Computed properties of NaZnHgGaO4 (I-4)

NaZnHgGaO4 was modelled from NaCd2GaO4 (I-42m) by replacing Cd by Hg, then replacing 50% of the Hg by Zn in an ordered pattern.

Method
We optimised the atoms and lattice with plane-wave PBEsol in VASP, keeping the symmetry. For comparison we relaxed it with the hybrid HSE06 (VASP) and the machine-learned potential MACE-MPA-0+D3(BJ).

Computing times, on virtual CPUs of a shared Intel Xeon server
Method | k-points | One run
PBEsol (VASP) | 7×7×7 | 2.2 min on 1 CPU
r2SCAN (VASP) | 7×7×7 | 2.7 min on 6 CPUs
TASK (VASP) | 7×7×7 | 9.6 min on 1 CPU
r2SCAN0 (VASP) | 3×3×3 | 3.2 min on 16 CPUs
HSE06 (VASP) | 3×3×3 | 2.9 min on 16 CPUs
MACE-MPA-0+D3(BJ) | n/a | under 1 s on 1 CPU
One run is the wall time to compute the 8-atom cell from scratch, at fixed geometry with those k-points, plus any analysis of its bands, orbitals and charges, which differs between methods. Semilocal runs correct the energies, forces and stresses of r2SCAN0 (VASP) and HSE06 (VASP) for a coarse k-mesh, and a single run's time leaves them out.

Spin-orbit coupling is left out of the properties listed below, though the crystal holds Hg. The HSE06 k-mesh is coarse, which can put its gap about 0.1 eV off.

Structure
data_NaZnHgGaO4
_symmetry_space_group_name_H-M 'I-4'
_symmetry_Int_Tables_number 82
_cell_length_a 5.081
_cell_length_b 5.081
_cell_length_c 8.46
_cell_angle_alpha 90
_cell_angle_beta 90
_cell_angle_gamma 90
loop_
_atom_site_label
_atom_site_fract_x
_atom_site_fract_y
_atom_site_fract_z
O1 0.3111 0.2611 0.1216
Na1 0 0 0
Ga1 0 0 0.5
Zn1 0.5 0 0.25
Hg1 0 0.5 0.25

Properties
Band gap (eV): PBEsol gives 0.54, HSE06 gives 2.05
Formation energy (eV/atom): PBEsol gives −1.387, HSE06 gives −1.398, MACE-MPA-0+D3(BJ) gives −1.503
Volume per atom (Å³): PBEsol gives 13.65, HSE06 gives 13.80, MACE-MPA-0+D3(BJ) gives 13.95
Bulk modulus (GPa): PBEsol gives 94, MACE-MPA-0+D3(BJ) gives 91

In PBEsol the gap is direct; the valence edge is mainly O p. r2SCAN0 typically makes a semiconductor's gap 0.7 eV too wide. The hybrid r2SCAN0 in the program VASP disagrees on the band gap, giving 3.00 eV.

Stability
At 0 K, PBEsol finds no imaginary vibration at the zone centre. Its PBEsol energy of mixing from NaHg2GaO4 and NaZn2GaO4 in the I-42m structure is −14 meV/atom.